Relaxed structures: Sn3GeSi6

In Sn3GeSi6, one Sn atom in 12 (site 2 of 3) was replaced by Al, In or Bi. All runs used one cell of 40 atoms, in which the atoms and the lattice relaxed.

Sn3GeSi6 (R3m), relaxed in r2SCAN:
{"group": "R3m", "cell": {"a": 4.103, "c": 50.454}, "sites": [["Ge", "3a", 0, 0, 0.9477], ["Si", "3a", 0, 0, 0.1031], ["Si", "3a", 0, 0, 0.1497], ["Si", "3a", 0, 0, 0.3523], ["Si", "3a", 0, 0, 0.4969], ["Si", "3a", 0, 0, 0.6995], ["Si", "3a", 0, 0, 0.9005], ["Sn", "3a", 0, 0, 0.3007], ["Sn", "3a", 0, 0, 0.5486], ["Sn", "3a", 0, 0, 0.7512]]}

Sn3GeSi6 (R3m), relaxed in r2SCAN+rVV10:
{"group": "R3m", "cell": {"a": 4.092, "c": 50.312}, "sites": [["Ge", "3a", 0, 0, 0.0523], ["Si", "3a", 0, 0, 0.0995], ["Si", "3a", 0, 0, 0.3006], ["Si", "3a", 0, 0, 0.5031], ["Si", "3a", 0, 0, 0.6477], ["Si", "3a", 0, 0, 0.8503], ["Si", "3a", 0, 0, 0.8969], ["Sn", "3a", 0, 0, 0.2489], ["Sn", "3a", 0, 0, 0.4514], ["Sn", "3a", 0, 0, 0.6993]]}

Sn3GeSi6 (R3m), relaxed in HSE12s:
{"group": "R3m", "cell": {"a": 4.094, "c": 50.411}, "sites": [["Ge", "3a", 0, 0, 0.0523], ["Si", "3a", 0, 0, 0.0996], ["Si", "3a", 0, 0, 0.3005], ["Si", "3a", 0, 0, 0.5031], ["Si", "3a", 0, 0, 0.6477], ["Si", "3a", 0, 0, 0.8504], ["Si", "3a", 0, 0, 0.8969], ["Sn", "3a", 0, 0, 0.2489], ["Sn", "3a", 0, 0, 0.4514], ["Sn", "3a", 0, 0, 0.6993]]}

Sn3GeSi6 (R3m), relaxed in HSE06:
{"group": "R3m", "cell": {"a": 4.097, "c": 50.464}, "sites": [["Ge", "3a", 0, 0, 0.9477], ["Si", "3a", 0, 0, 0.1031], ["Si", "3a", 0, 0, 0.1497], ["Si", "3a", 0, 0, 0.3523], ["Si", "3a", 0, 0, 0.4969], ["Si", "3a", 0, 0, 0.6995], ["Si", "3a", 0, 0, 0.9004], ["Sn", "3a", 0, 0, 0.3007], ["Sn", "3a", 0, 0, 0.5485], ["Sn", "3a", 0, 0, 0.7511]]}

Al substituting for Sn (site 2 of 3) in Sn3GeSi6 (R3m), 1 in 12, relaxed in r2SCAN:
{"group": "R3m", "cell": {"a": 8.157, "c": 50.544}, "sites": [["Al", "3a", 0, 0, 0.0476], ["Ge", "3a", 0, 0, 0.447], ["Ge", "9b", 0.1667, 0.3335, 0.7798], ["Si", "3a", 0, 0, 0.1998], ["Si", "3a", 0, 0, 0.4002], ["Si", "3a", 0, 0, 0.6034], ["Si", "3a", 0, 0, 0.6498], ["Si", "3a", 0, 0, 0.8522], ["Si", "3a", 0, 0, 0.9986], ["Si", "9b", 0, 0.5, 0.8525], ["Si", "9b", 0.0007, 0.5003, 0.997], ["Si", "9b", 0.0026, 0.5013, 0.65], ["Si", "9b", 0.1667, 0.3335, 0.9369], ["Si", "9b", 0.1668, 0.3335, 0.533], ["Si", "9b", 0.1744, 0.3488, 0.733], ["Sn", "3a", 0, 0, 0.2513], ["Sn", "3a", 0, 0, 0.8006], ["Sn", "9b", 0.0011, 0.5006, 0.801], ["Sn", "9b", 0.1669, 0.3339, 0.5846], ["Sn", "9b", 0.1689, 0.3378, 0.3819]]}

Al substituting for Sn (site 2 of 3) in Sn3GeSi6 (R3m), 1 in 12, relaxed in PBEsol:
{"group": "R3m", "cell": {"a": 8.133, "c": 50.408}, "sites": [["Al", "3a", 0, 0, 0.5474], ["Ge", "3a", 0, 0, 0.947], ["Ge", "9b", 0.1667, 0.3334, 0.2798], ["Si", "3a", 0, 0, 0.1034], ["Si", "3a", 0, 0, 0.1499], ["Si", "3a", 0, 0, 0.3524], ["Si", "3a", 0, 0, 0.4984], ["Si", "3a", 0, 0, 0.6998], ["Si", "3a", 0, 0, 0.9], ["Si", "9b", 0.0006, 0.5003, 0.4969], ["Si", "9b", 0.0025, 0.5013, 0.1501], ["Si", "9b", 0.1667, 0.3334, 0.6859], ["Si", "9b", 0.1668, 0.3335, 0.0331], ["Si", "9b", 0.1668, 0.3337, 0.437], ["Si", "9b", 0.1748, 0.3496, 0.2329], ["Sn", "3a", 0, 0, 0.3008], ["Sn", "3a", 0, 0, 0.7512], ["Sn", "9b", 0.0011, 0.5005, 0.3011], ["Sn", "9b", 0.167, 0.3339, 0.0846], ["Sn", "9b", 0.1692, 0.3383, 0.8819]]}

Al substituting for Sn (site 2 of 3) in Sn3GeSi6 (R3m), 1 in 12, relaxed in r2SCAN+rVV10:
{"group": "R3m", "cell": {"a": 8.134, "c": 50.423}, "sites": [["Al", "3a", 0, 0, 0.9524], ["Ge", "3a", 0, 0, 0.553], ["Ge", "9b", 0.0001, 0.5001, 0.5535], ["Si", "3a", 0, 0, 0.0014], ["Si", "3a", 0, 0, 0.1477], ["Si", "3a", 0, 0, 0.3502], ["Si", "3a", 0, 0, 0.3966], ["Si", "3a", 0, 0, 0.5998], ["Si", "3a", 0, 0, 0.8003], ["Si", "9b", 0, 0.5, 0.1475], ["Si", "9b", 0.0002, 0.5001, 0.3964], ["Si", "9b", 0.0002, 0.5001, 0.8003], ["Si", "9b", 0.0157, 0.5078, 0.6003], ["Si", "9b", 0.167, 0.334, 0.3363], ["Si", "9b", 0.168, 0.3359, 0.6833], ["Sn", "3a", 0, 0, 0.1993], ["Sn", "3a", 0, 0, 0.7487], ["Sn", "9b", 0.0006, 0.5003, 0.7488], ["Sn", "9b", 0.0046, 0.5023, 0.9514], ["Sn", "9b", 0.1672, 0.3344, 0.5323]]}

Al substituting for Sn (site 2 of 3) in Sn3GeSi6 (R3m), 1 in 12, relaxed in HSE06:
{"group": "R3m", "cell": {"a": 8.143, "c": 50.578}, "sites": [["Al", "3a", 0, 0, 0.9526], ["Ge", "3a", 0, 0, 0.553], ["Ge", "9b", 0.0001, 0.5001, 0.5536], ["Si", "3a", 0, 0, 0.0015], ["Si", "3a", 0, 0, 0.1477], ["Si", "3a", 0, 0, 0.3502], ["Si", "3a", 0, 0, 0.3967], ["Si", "3a", 0, 0, 0.5999], ["Si", "3a", 0, 0, 0.8001], ["Si", "9b", 0.0002, 0.5001, 0.3964], ["Si", "9b", 0.0002, 0.5001, 0.8002], ["Si", "9b", 0.0157, 0.5078, 0.6003], ["Si", "9b", 0.1667, 0.3333, 0.4808], ["Si", "9b", 0.167, 0.334, 0.3363], ["Si", "9b", 0.168, 0.3359, 0.6834], ["Sn", "3a", 0, 0, 0.1992], ["Sn", "3a", 0, 0, 0.7487], ["Sn", "9b", 0.0005, 0.5003, 0.7487], ["Sn", "9b", 0.0047, 0.5024, 0.9515], ["Sn", "9b", 0.1672, 0.3345, 0.5322]]}

In substituting for Sn (site 2 of 3) in Sn3GeSi6 (R3m), 1 in 12, spin-polarized, relaxed in r2SCAN:
{"group": "R3m", "cell": {"a": 8.18, "c": 50.701}, "sites": [["Ge", "3a", 0, 0, 0.9471], ["Ge", "9b", 0.002, 0.501, 0.9473], ["In", "3a", 0, 0, 0.5472], ["Si", "3a", 0, 0, 0.1035], ["Si", "3a", 0, 0, 0.1498], ["Si", "3a", 0, 0, 0.3529], ["Si", "3a", 0, 0, 0.4964], ["Si", "3a", 0, 0, 0.6993], ["Si", "3a", 0, 0, 0.9002], ["Si", "9b", 0.0004, 0.5002, 0.4969], ["Si", "9b", 0.0005, 0.5003, 0.6999], ["Si", "9b", 0.0009, 0.5004, 0.1494], ["Si", "9b", 0.1669, 0.3338, 0.6857], ["Si", "9b", 0.1675, 0.3351, 0.4364], ["Si", "9b", 0.1686, 0.3372, 0.2341], ["Sn", "3a", 0, 0, 0.3017], ["Sn", "3a", 0, 0, 0.7506], ["Sn", "9b", 0.0001, 0.5001, 0.7513], ["Sn", "9b", 0.1668, 0.3335, 0.6342], ["Sn", "9b", 0.1682, 0.3363, 0.8819]]}

In substituting for Sn (site 2 of 3) in Sn3GeSi6 (R3m), 1 in 12, spin-polarized, relaxed in PBEsol:
{"group": "R3m", "cell": {"a": 8.155, "c": 50.551}, "sites": [["Ge", "3a", 0, 0, 0.447], ["Ge", "9b", 0.0021, 0.5011, 0.4473], ["In", "3a", 0, 0, 0.047], ["Si", "3a", 0, 0, 0.1992], ["Si", "3a", 0, 0, 0.4], ["Si", "3a", 0, 0, 0.6035], ["Si", "3a", 0, 0, 0.6499], ["Si", "3a", 0, 0, 0.8531], ["Si", "3a", 0, 0, 0.9963], ["Si", "9b", 0.0003, 0.5002, 0.9968], ["Si", "9b", 0.0005, 0.5003, 0.1999], ["Si", "9b", 0.0007, 0.5004, 0.6495], ["Si", "9b", 0.167, 0.3339, 0.1858], ["Si", "9b", 0.1677, 0.3354, 0.9365], ["Si", "9b", 0.1692, 0.3384, 0.734], ["Sn", "3a", 0, 0, 0.2505], ["Sn", "3a", 0, 0, 0.8019], ["Sn", "9b", 0.0001, 0.5001, 0.2513], ["Sn", "9b", 0.1668, 0.3336, 0.1344], ["Sn", "9b", 0.1685, 0.3369, 0.3818]]}

In substituting for Sn (site 2 of 3) in Sn3GeSi6 (R3m), 1 in 12, spin-polarized, relaxed in r2SCAN+rVV10:
{"group": "R3m", "cell": {"a": 8.155, "c": 50.574}, "sites": [["Ge", "3a", 0, 0, 0.553], ["Ge", "9b", 0.1677, 0.3353, 0.886], ["In", "3a", 0, 0, 0.9528], ["Si", "3a", 0, 0, 0.0036], ["Si", "3a", 0, 0, 0.147], ["Si", "3a", 0, 0, 0.3502], ["Si", "3a", 0, 0, 0.3965], ["Si", "3a", 0, 0, 0.5998], ["Si", "3a", 0, 0, 0.8008], ["Si", "9b", 0.0005, 0.5003, 0.1476], ["Si", "9b", 0.0019, 0.5009, 0.3969], ["Si", "9b", 0.004, 0.502, 0.5992], ["Si", "9b", 0.1668, 0.3337, 0.3364], ["Si", "9b", 0.1669, 0.3339, 0.1335], ["Si", "9b", 0.1671, 0.3341, 0.6839], ["Sn", "3a", 0, 0, 0.1982], ["Sn", "3a", 0, 0, 0.7495], ["Sn", "9b", 0.0002, 0.5001, 0.1991], ["Sn", "9b", 0.0031, 0.5015, 0.9515], ["Sn", "9b", 0.1667, 0.3335, 0.082]]}

Bi substituting for Sn (site 2 of 3) in Sn3GeSi6 (R3m), 1 in 12, relaxed in r2SCAN:
{"group": "R3m", "cell": {"a": 8.252, "c": 50.326}, "sites": [["Bi", "3a", 0, 0, 0.4516], ["Ge", "3a", 0, 0, 0.0521], ["Ge", "9b", 0.0001, 0.5, 0.0516], ["Si", "3a", 0, 0, 0.0994], ["Si", "3a", 0, 0, 0.3008], ["Si", "3a", 0, 0, 0.5058], ["Si", "3a", 0, 0, 0.6468], ["Si", "3a", 0, 0, 0.8503], ["Si", "3a", 0, 0, 0.8969], ["Si", "9b", 0, 0.5, 0.504], ["Si", "9b", 0.0004, 0.5002, 0.6471], ["Si", "9b", 0.0031, 0.5015, 0.8505], ["Si", "9b", 0.1667, 0.3334, 0.2305], ["Si", "9b", 0.1669, 0.3339, 0.634], ["Si", "9b", 0.1734, 0.3468, 0.4321], ["Sn", "3a", 0, 0, 0.2489], ["Sn", "3a", 0, 0, 0.6986], ["Sn", "9b", 0.0013, 0.5006, 0.6989], ["Sn", "9b", 0.1669, 0.3339, 0.5821], ["Sn", "9b", 0.1684, 0.3368, 0.7855]]}

Bi substituting for Sn (site 2 of 3) in Sn3GeSi6 (R3m), 1 in 12, relaxed in PBEsol:
{"group": "R3m", "cell": {"a": 8.229, "c": 50.14}, "sites": [["Bi", "3a", 0, 0, 0.9517], ["Ge", "3a", 0, 0, 0.552], ["Ge", "9b", 0.0003, 0.5001, 0.5515], ["Si", "3a", 0, 0, 0.006], ["Si", "3a", 0, 0, 0.1467], ["Si", "3a", 0, 0, 0.3502], ["Si", "3a", 0, 0, 0.3969], ["Si", "3a", 0, 0, 0.5994], ["Si", "3a", 0, 0, 0.8008], ["Si", "9b", 0.0003, 0.5001, 0.1468], ["Si", "9b", 0.0003, 0.5001, 0.0042], ["Si", "9b", 0.0029, 0.5014, 0.3504], ["Si", "9b", 0.1668, 0.3336, 0.7305], ["Si", "9b", 0.1669, 0.3338, 0.134], ["Si", "9b", 0.1736, 0.3472, 0.9322], ["Sn", "3a", 0, 0, 0.1985], ["Sn", "3a", 0, 0, 0.7489], ["Sn", "9b", 0.0013, 0.5006, 0.1987], ["Sn", "9b", 0.1669, 0.3339, 0.0821], ["Sn", "9b", 0.1685, 0.337, 0.2857]]}

Bi substituting for Sn (site 2 of 3) in Sn3GeSi6 (R3m), 1 in 12, relaxed in r2SCAN+rVV10:
{"group": "R3m", "cell": {"a": 8.228, "c": 50.17}, "sites": [["Bi", "3a", 0, 0, 0.4516], ["Ge", "3a", 0, 0, 0.0521], ["Ge", "9b", 0.0002, 0.5001, 0.0516], ["Si", "3a", 0, 0, 0.0993], ["Si", "3a", 0, 0, 0.3008], ["Si", "3a", 0, 0, 0.5058], ["Si", "3a", 0, 0, 0.6468], ["Si", "3a", 0, 0, 0.8502], ["Si", "3a", 0, 0, 0.8969], ["Si", "9b", 0.0003, 0.5001, 0.504], ["Si", "9b", 0.0003, 0.5002, 0.647], ["Si", "9b", 0.0028, 0.5014, 0.8505], ["Si", "9b", 0.1668, 0.3335, 0.2305], ["Si", "9b", 0.167, 0.3339, 0.634], ["Si", "9b", 0.1734, 0.3468, 0.4322], ["Sn", "3a", 0, 0, 0.2489], ["Sn", "3a", 0, 0, 0.6986], ["Sn", "9b", 0.0012, 0.5006, 0.6988], ["Sn", "9b", 0.167, 0.3339, 0.5821], ["Sn", "9b", 0.1684, 0.3368, 0.7856]]}

Bi substituting for Sn (site 2 of 3) in Sn3GeSi6 (R3m), 1 in 12, relaxed in HSE06:
{"group": "R3m", "cell": {"a": 8.224, "c": 50.401}, "sites": [["Bi", "3a", 0, 0, 0.9517], ["Ge", "3a", 0, 0, 0.5521], ["Ge", "9b", 0.0003, 0.5001, 0.5517], ["Si", "3a", 0, 0, 0.0056], ["Si", "3a", 0, 0, 0.1471], ["Si", "3a", 0, 0, 0.3504], ["Si", "3a", 0, 0, 0.3969], ["Si", "3a", 0, 0, 0.5994], ["Si", "3a", 0, 0, 0.8005], ["Si", "9b", 0, 0.5, 0.1472], ["Si", "9b", 0.0006, 0.5003, 0.0039], ["Si", "9b", 0.0021, 0.5011, 0.3505], ["Si", "9b", 0.1667, 0.3334, 0.1338], ["Si", "9b", 0.1668, 0.3336, 0.7304], ["Si", "9b", 0.1732, 0.3464, 0.9323], ["Sn", "3a", 0, 0, 0.1987], ["Sn", "3a", 0, 0, 0.7488], ["Sn", "9b", 0.0011, 0.5006, 0.1988], ["Sn", "9b", 0.1668, 0.3336, 0.0821], ["Sn", "9b", 0.1684, 0.3368, 0.2856]]}
